Orthorhombic EuRhSi from first principles

The starting structure is that of ScRhGe (Pnma), with Sc replaced by Eu, and Ge replaced by Si.

Method
VASP relaxed the atoms and the lattice in PBE+U, with PBE PAW potentials (Si, Rh_pv, Eu), a 520 eV cutoff, Gaussian smearing of 0.1 eV, U = 6 eV on Eu f and 4×6×4 k-points along the computed cell's own vectors. The spins are collinear and spin–orbit coupling is left out, so no moment has an orbital part. An atom's moment is the part within a sphere round it, so the atoms' moments needn't add up to the cell's. In a test, a search of spin orders like the one below ended with antiparallel spins for three in four known antiferromagnets, and with parallel ones for seven in eight ferromagnets.

Computing times, on virtual CPUs of a shared Intel Xeon server
Method | k-points | Work | Runs | Total CPU time
PBE+U (VASP) | 4×6×4 | 1 cell of 12 atoms, relaxed | 9 | 71 h
A total includes any relaxation, mostly from another method's geometry, and further runs for band edges, spin states, other properties or references, whose cells and meshes can differ.

The PBE+U formation energy is against the pure elements, each relaxed by the same method, and has no fitted corrections. In a test on known compounds, such values lay typically 0.05 eV per atom from measured enthalpies, and over 0.18 in one case of ten. It doesn't show whether the crystal is stable against other compounds.

Structure
The crystal is orthorhombic (Pnma). Its 12-atom cell in JSON:
{"lattice_angstrom": [[7.4298, 0.0, 0.0], [0.0, 4.4791, 0.0], [0.0, 0.0, 7.0138]], "species": ["Si", "Si", "Si", "Si", "Rh", "Rh", "Rh", "Rh", "Eu", "Eu", "Eu", "Eu"], "fractional": [[0.3166, 0.25, 0.6091], [0.8166, 0.25, 0.8909], [0.6834, 0.75, 0.3909], [0.1834, 0.75, 0.1091], [0.1416, 0.25, 0.9227], [0.6416, 0.25, 0.5773], [0.8584, 0.75, 0.0773], [0.3584, 0.75, 0.4227], [0.9913, 0.25, 0.3308], [0.4913, 0.25, 0.1692], [0.0087, 0.75, 0.6692], [0.5087, 0.75, 0.8308]]}

Spin moments in μB, in the same order of atoms:
PBE+U: 0.00 0.00 0.00 0.00 −0.01 −0.01 −0.01 −0.01 6.72 6.72 6.72 6.72

Results
Property | Method and value
Net spin moment of the 12-atom cell | PBE+U gives 28.52 μB
Formation energy | PBE+U gives −0.674 eV/atom
Volume | PBE+U gives 19.45 Å³ per atom

In PBE+U the state given has parallel spins, and no gap or one of under 0.1 eV. Its spins started with sizes of 7 μB on Eu. The crystal was first relaxed from a start with parallel spins, and two other patterns of signs were then tried at that geometry. The first state is the one given. The nearest other had antiparallel spins that cancel, and lay 2 meV per atom of Eu above it. So small a difference leaves the true order open. The relaxation kept the symmetry of the atoms and their starting spins. Any distortions of under 0.02 Å were then averaged out.